Crystal record: CdHgNi4O8 (I-4m2)

This crystal was built from CdNi2O4 (I41/amd) by replacing 50% of the Cd by Zn in an ordered pattern, then replacing Zn by Hg.

How was it computed?
Structure relaxed by PBE in the program VASP. Relaxed separately: the machine-learned potential PET-OMat-S.

Computing times, on virtual CPUs of a shared server
Method | k-points | One run
PBE (VASP) | 8×8×8 | 3.7 min on 8 CPUs
PET-OMat-S | n/a | under 1 s on 1 CPU
One run is the wall time to compute the 14-atom cell from scratch, at fixed geometry with those k-points, plus any analysis of its bands, orbitals and charges, which differs between methods.

The density of states is a broadened average over interpolated bands, and can be 20% or more from the value at the Fermi level itself. PBE often misses the gap of magnetic compounds like this one. Bulk CdHgNi4O8 was computed with parallel spins. At its relaxed geometry under PBE, one antiparallel start ends within 15 meV per magnetic atom, so the true order is left open. The k-mesh alone can make changes of about 3% in the density of states, so its trend here is hardly resolved.

What does the calculation predict?
Property | PBE | PET-OMat-S
Formation energy (eV/atom) | −0.726 | n/a
Spin moment per atom (μB) | 0.28 | n/a
Volume per atom (Å³) | 11.42 | 11.67
Bulk modulus (GPa) | n/a | 121
Density of states within 0.4 eV of E_F (states/eV per atom) | 0.48 | n/a

It has no band gap in PBE, and the states at the Fermi level are mainly Ni d and O p.

What is known of its stability?
At 0 K, PET-OMat-S finds no imaginary vibration at the zone centre.

Where are the atoms?
data_CdHgNi4O8
_symmetry_space_group_name_H-M 'I-4m2'
_symmetry_Int_Tables_number 119
_cell_length_a 5.953
_cell_length_b 5.953
_cell_length_c 9.025
_cell_angle_alpha 90
_cell_angle_beta 90
_cell_angle_gamma 90
loop_
_atom_site_label
_atom_site_fract_x
_atom_site_fract_y
_atom_site_fract_z
O1 0.2936 0 0.1498
O2 0 0.2101 0.3977
Ni1 0.249 0 0.3752
Hg1 0 0 0
Cd1 0 0.5 0.25